Monoclinic Sr3CaCl4Br4 from first principles

This crystal was built from SrClBr (P21/m) by replacing 25% of the Sr by Ca in an ordered pattern.

How was it computed?
r2SCAN: meta-GGA DFT, gave the structure
HSE06: hybrid DFT, at the r2SCAN geometry
PBEsol: plane-wave DFT, relaxed for itself

Computing times, on virtual CPUs of a shared AMD EPYC server
Method | k-points | One run
r2SCAN | 4×4×4 | 2.6 min on 1 CPU
PBEsol | 4×4×4 | 2 min on 1 CPU
r2SCAN+SOC | 4×4×4 | 2.4 min on 2 CPUs
HSE06 | 2×2×2 | 59 s on 1 CPU
One run is the wall time to compute the 12-atom cell from scratch, at fixed geometry with those k-points, plus any analysis of its bands, orbitals and charges, which differs between methods.

The formation energy's elemental references include the Br2 molecule.

Where are the atoms?
{"space_group": "Cm (No. 8)", "abc_angstrom": [11.595, 9.154, 8.006], "angles": [90, 116.31, 90], "sites": [["Cl", "2a", 0.5283, 0, 0.0526], ["Cl", "2a", 0.0355, 0, 0.0657], ["Cl", "4b", 0.214, 0.2615, 0.9292], ["Br", "2a", 0.7724, 0, 0.5734], ["Br", "2a", 0.2784, 0, 0.5721], ["Br", "4b", 0.4775, 0.2423, 0.4367], ["Ca", "2a", 0.5742, 0, 0.7357], ["Sr", "2a", 0.0766, 0, 0.7325], ["Sr", "4b", 0.1758, 0.2528, 0.2681]]}

What does the calculation predict?
Property | r2SCAN | HSE06 | PBEsol
Band gap (eV) | 5.63 | 6.18 | 4.91
Formation energy (eV/atom) | −2.655 | n/a | −2.397
Volume per atom (Å³) | 31.74 | n/a | 30.61
Mean static permittivity | 6.1 | n/a | 6.4
Bulk modulus (GPa) | n/a | n/a | 23

In r2SCAN the gap is nearly direct in this ordered cell; the valence edge is mainly Br p and Cl p.

What is known of its stability?
At 0 K, r2SCAN finds no imaginary vibration at the zone centre. Its r2SCAN energy of mixing from SrClBr and CaClBr in the P21/m structure is +4 meV/atom.